Trigonal KInSe2 from first principles

This crystal was modelled from KScSe2 (P-3m1) by replacing Sc by In.

How was it computed?
Our DFT code relaxed the cell in r2SCAN, with our DFT code's soft PAW datasets, plane waves to 500 eV, Gaussian smearing of 0.02 eV. That geometry also served for the hybrid HSE06 (VASP) and RPA@r2SCAN (VASP). A copy was also relaxed with PBEsol (our DFT code).

Computing times, on virtual CPUs of a shared AMD EPYC server
Method | k-points | One run
r2SCAN (our DFT code) | 9×9×4 | 32 s on 1 CPU
PBEsol (our DFT code) | 9×9×4 | 22 s on 1 CPU
r2SCAN+D3(BJ) (our DFT code) | 9×9×4 | 15 s on 1 CPU
HSE06 (VASP) | 5×5×2 | not given
DD-r2SCANH (VASP) | 5×5×2 | not given
RPA@r2SCAN (VASP) | n/a | not given
One run is the wall time to compute the 4-atom cell from scratch, at fixed geometry with those k-points, plus any analysis of its bands, orbitals and charges, which differs between methods. One run of DD-r2SCANH (VASP) leaves out the run for its permittivity. The RPA's time for a cell covers about twenty starts of its program, on the primitive cell and several k-meshes, which count as one run.

The RPA's numerical error is about 5 meV per atom in a crystal with a clear gap and 15 in one without, or at times three times that, so it doesn't resolve smaller differences.

Where are the atoms?
The crystal is trigonal (P-3m1). Its primitive cell in POSCAR format:
KInSe2
1.0
4.0559 0 0
-2.0279 3.5125 0
0 0 7.6942
K In Se
1 1 2
Direct
0 0 0
0 0 0.5
0.3333 0.6667 0.3023
0.6667 0.3333 0.6977

What is known of its stability?
At 0 K, r2SCAN finds no imaginary vibration at the zone centre.

What does the calculation predict?
Property | Method and value
Band gap (eV) | r2SCAN gives 1.71, HSE06 gives 2.03, PBEsol gives 1.17
Formation energy (eV/atom) | r2SCAN gives −1.052, PBEsol gives −0.848, RPA@r2SCAN gives −1.028
Volume per atom (Å³) | r2SCAN gives 27.40, PBEsol gives 26.82
Mean static permittivity | r2SCAN gives 13.5, PBEsol gives 14.4
Bulk modulus (GPa) | PBEsol gives 39
Harmonic-mean electron mass (m_e) | r2SCAN gives 0.169, PBEsol gives 0.137
Harmonic-mean hole mass (m_e) | r2SCAN gives 0.61, PBEsol gives 0.56

In r2SCAN the gap is indirect; the valence edge is mainly Se p. The hybrid DD-r2SCANH in the program VASP disagrees on the band gap, giving 2.54 eV.